Relaxed structures: AlB5N6

In AlB5N6, every Al atom was replaced by Sc, In or Sb. Each began in the structure of AlB5N6, and the atoms and the lattice relaxed within its symmetry.

SbB5N6 (Amm2), held on the lattice of AlB5N6, relaxed in PBE+D3(BJ) (VASP):
{"group": "Amm2", "cell": {"a": 6.626, "b": 2.589, "c": 13.754}, "sites": [["B", "2a", 0, 0, 0.0247], ["B", "2a", 0, 0, 0.3572], ["B", "2a", 0, 0, 0.6912], ["B", "2b", 0.5, 0, 0.29], ["B", "2b", 0.5, 0, 0.6558], ["N", "2a", 0, 0, 0.2471], ["N", "2a", 0, 0, 0.581], ["N", "2a", 0, 0, 0.9133], ["N", "2b", 0.5, 0, 0.1198], ["N", "2b", 0.5, 0, 0.3848], ["N", "2b", 0.5, 0, 0.7525], ["Sb", "2b", 0.5, 0, 0.9826]]}
